Relaxed structures: MnFe

The Fe and Mn atoms of MnFe were arranged in different patterns on the sites that they share. All patterns used one cell of 6 atoms, and the atoms and the lattice relaxed.

MnFe (P-3m1), relaxed in r2SCAN:
{"group": "P-3m1", "cell": {"a": 3.83, "c": 4.833}, "sites": [["Fe", "1a", 0, 0, 0], ["Fe", "2d", "1/3", "2/3", 0.7524], ["Mn", "1b", 0, 0, 0.5], ["Mn", "2d", "1/3", "2/3", 0.254]]}

MnFe (P-6m2), P-6m2 order with 64% unlike pairs, spin-polarized, relaxed in r2SCAN:
{"group": "P-6m2", "cell": {"a": 4.281, "c": 5.099}, "sites": [["Fe", "1c", "1/3", "2/3", 0], ["Fe", "1d", "1/3", "2/3", 0.5], ["Fe", "1e", "2/3", "1/3", 0], ["Mn", "1f", "2/3", "1/3", 0.5], ["Mn", "2g", 0, 0, 0.2487]]}

MnFe (P-6m2), P-6m2 order with 64% unlike pairs, spin-polarized, relaxed in PBEsol (doubtful):
{"group": "P-6m2", "cell": {"a": 3.837, "c": 4.821}, "sites": [["Fe", "1c", "1/3", "2/3", 0], ["Fe", "1d", "1/3", "2/3", 0.5], ["Fe", "1e", "2/3", "1/3", 0], ["Mn", "1f", "2/3", "1/3", 0.5], ["Mn", "2g", 0, 0, 0.2454]]}

MnFe (P-6m2), P-6m2 order with 56% unlike pairs, relaxed in r2SCAN:
{"group": "P-6m2", "cell": {"a": 3.833, "c": 4.83}, "sites": [["Fe", "1a", 0, 0, 0], ["Fe", "2h", "1/3", "2/3", 0.2501], ["Mn", "1b", 0, 0, 0.5], ["Mn", "2i", "2/3", "1/3", 0.2521]]}

MnFe (P-6m2), P-6m2 order with 56% unlike pairs, relaxed in PBEsol:
{"group": "P-6m2", "cell": {"a": 3.823, "c": 4.823}, "sites": [["Fe", "1a", 0, 0, 0], ["Fe", "2h", "1/3", "2/3", 0.25], ["Mn", "1b", 0, 0, 0.5], ["Mn", "2i", "2/3", "1/3", 0.2519]]}

MnFe (P6mm), spin-polarized, relaxed in r2SCAN:
{"group": "P6mm", "cell": {"a": 4.278, "c": 5.12}, "sites": [["Fe", "1a", 0, 0, 0.0003], ["Fe", "2b", "1/3", "2/3", 0.2464], ["Mn", "1a", 0, 0, 0.4982], ["Mn", "2b", "1/3", "2/3", 0.7544]]}

MnFe (P6mm), spin-polarized, relaxed in PBEsol (doubtful):
{"group": "P6mm", "cell": {"a": 3.829, "c": 4.83}, "sites": [["Fe", "1a", 0, 0, 0.0056], ["Fe", "2b", "1/3", "2/3", 0.2497], ["Mn", "1a", 0, 0, 0.4944], ["Mn", "2b", "1/3", "2/3", 0.7503]]}
